Monoclinic RhClI2 from first principles

The starting structure is a calculated one, made by putting other elements into a structure from the Materials Project or the Crystallography Open Database and relaxing it with the learned potential PET-OMat.

HSE06+D3: hybrid DFT (VASP), gave the structure
r2SCAN+D3(BJ): meta-GGA DFT (our DFT code), relaxed for itself
PET-MAD-S 1.6+D3(BJ): machine-learned potential, relaxed for itself

Computing times, on virtual CPUs of a shared AMD EPYC server
Method | k-points | One run
HSE06+D3 (VASP) | 3×3×3 | not given
r2SCAN+D3(BJ) (our DFT code) | 5×5×4 | 73 s on 1 CPU
r2SCAN (VASP) | 5×5×4 | not given
MS0 (VASP) | 5×5×4 | not given
HSE12s (our DFT code) | 3×3×3 | 78 s on 1 CPU
PET-MAD-S 1.6+D3(BJ) | n/a | under 1 s on 1 CPU
PBEsol+DMFT (w2dynamics) | 6×6×6 | not given
One run is the wall time to compute the 8-atom cell from scratch, at fixed geometry with those k-points, plus any analysis of its bands, orbitals and charges, which differs between methods. Semilocal runs correct the energies, forces and stresses of HSE06+D3 (VASP) and HSE12s (our DFT code) for a coarse k-mesh, and a single run's time leaves them out. DMFT's k-points and times are for primitive cells, which can have fewer atoms, and one run covers its bands and all the iterations of its loop.

Spin-orbit coupling is left out of the properties listed below, though the crystal holds I. The formation energy's elemental references include the I2 molecule. HSE06+D3 (VASP): In tests on layered crystals, this functional mostly had a layer's own lattice within 1%, but put the layers 2 to 3% too far apart. The HSE06+D3 k-mesh is coarse, which can put its gap about 0.05 eV off.

Property | HSE06+D3 | r2SCAN+D3(BJ) | PET-MAD-S 1.6+D3(BJ)
Band gap (eV) | 2.02 | 1.07 | n/a
Formation energy (eV/atom) | n/a | −0.713 | −0.719
Volume per atom (Å³) | 30.36 | 29.83 | 29.19
Bulk modulus (GPa) | n/a | n/a | 23
Harmonic-mean hole mass (m_e) | 1.18 | 1.54 | n/a
Shear modulus (GPa) | n/a | n/a | 12

In HSE06+D3 the gap is indirect. Dynamical mean-field theory (PBEsol+DMFT in w2dynamics; U = 4.5 eV and J = 0.67 eV on Rh d; a static U of 4 eV on Cl p and 3 eV on I p) describes the paramagnet at 600 K. Such results depend on U and J, and a gap is typically 0.6 eV off. The paramagnet is an insulator, whose states are 41% Rh d just below the gap and 47% just above. It has a gap of about 1.3 eV and no large unscreened d moment.

At 0 K, rVV10 in our DFT code finds no imaginary vibration at the zone centre.

The crystal is monoclinic (C2/m). Its primitive cell in POSCAR format:
RhClI2
1.0
3.3377 -5.5492 -0.0155
3.3377 5.5492 -0.0155
-2.0098 0 6.566
Cl Rh I
2 2 4
Direct
0.1946 0.1946 0.2029
0.8054 0.8054 0.7971
0.8401 0.1599 0
0.1599 0.8401 0
0.9165 0.5653 0.2257
0.0835 0.4347 0.7743
0.4347 0.0835 0.7743
0.5653 0.9165 0.2257

Rh has 2 Cl at 2.39 and 4 I at 2.62 to 2.65 Å.